Computed properties of Zr2V2C3Si (Imm2)

This crystal was modelled from Zr2Ta2C3Si (Imm2; itself made from TaC by substitution) by replacing Ta by V.

How was it computed?
Structure relaxed by r2SCAN in our DFT code. Also run on that structure: the hybrid HSE06 (our DFT code). Relaxed separately: PBEsol (our DFT code).

Computing times, on virtual CPUs of a shared Intel Xeon server
Method | k-points | One run
r2SCAN (our DFT code) | 10×10×10 | 2.4 min on 2 CPUs
r2SCAN (GPAW) | 10×10×10 | not given
PBEsol (our DFT code) | 10×10×10 | 2.7 min on 1 CPU
r2SCAN+SOC (our DFT code) | 10×10×10 | 5.2 min on 2 CPUs
HSE06 (our DFT code) | 8×8×8 | 2.8 min on 6 CPUs
One run is the wall time to compute the 8-atom cell from scratch, at fixed geometry with those k-points, plus any analysis of its bands, orbitals and charges, which differs between methods.

A machine-learned potential finds that this structure, once disturbed, distorts and gains at least 89 meV per atom. The formation energy's elemental references include diamond-cubic C. HSE06 tends to make a metal's bands too wide and its moments too large, so a GGA is often nearer to measurement. The density of states is a broadened average over interpolated bands, and can be 20% or more from the value at the Fermi level itself.

Where are the atoms?
The crystal is orthorhombic (Imm2). Its primitive cell in JSON:
{"lattice_angstrom": [[-2.3059, 2.3523, 4.6412], [2.3059, -2.3523, 4.6412], [2.3059, 2.3523, -4.6412]], "species": ["C", "C", "C", "Si", "Zr", "Zr", "V", "V"], "fractional": [[0.4861, 0.9861, 0.5], [0.7625, 0.7625, 0.0], [0.0011, 0.5011, 0.5], [0.2295, 0.2295, 0.0], [0.5179, 0.5179, 0.0], [0.7593, 0.2593, 0.5], [0.9729, 0.9729, 0.0], [0.2706, 0.7706, 0.5]]}

What is known of its stability?
At 0 K, PBEsol finds it unstable, with imaginary vibration at the zone centre (down to 85i cm⁻¹).

What does the calculation predict?
Property | r2SCAN | HSE06 | PBEsol
Formation energy (eV/atom) | −0.299 | n/a | −0.251
Volume per atom (Å³) | 12.59 | n/a | 12.24
Density of states at E_F (states/eV per atom) | 0.43 | 0.33 | 0.44
Highest phonon at Γ (cm⁻¹) | n/a | n/a | 646

It has no band gap in r2SCAN, and the states at the Fermi level are mainly V d. It has none in HSE06 either.